Relaxed structures: NaLiTaNbO6

In NaLiTaNbO6, every Na atom was replaced by K or Ag. Each began in the structure of NaLiTaNbO6, and the atoms and the lattice relaxed within its symmetry.

KLiTaNbO6 (R3), relaxed in PBEsol (Quantum ESPRESSO):
{"group": "R3", "cell": {"a": 5.582, "c": 13.957}, "sites": [["K", "3a", 0, 0, 0.2481], ["Li", "3a", 0, 0, 0.8064], ["Nb", "3a", 0, 0, 0.0036], ["O", "9b", 0.1657, 0.8301, 0.0722], ["O", "9b", 0.1712, 0.3445, 0.5674], ["Ta", "3a", 0, 0, 0.4994]]}

LiAgTaNbO6 (R3), held on the lattice of NaLiTaNbO6, relaxed in PBEsol (Quantum ESPRESSO):
{"group": "R3", "cell": {"a": 5.344, "c": 13.763}, "sites": [["Ag", "3a", 0, 0, 0.2481], ["Li", "3a", 0, 0, 0.7906], ["Nb", "3a", 0, 0, 0.0053], ["O", "9b", 0.0577, 0.3352, 0.0739], ["O", "9b", 0.0973, 0.7532, 0.5708], ["Ta", "3a", 0, 0, 0.4984]]}
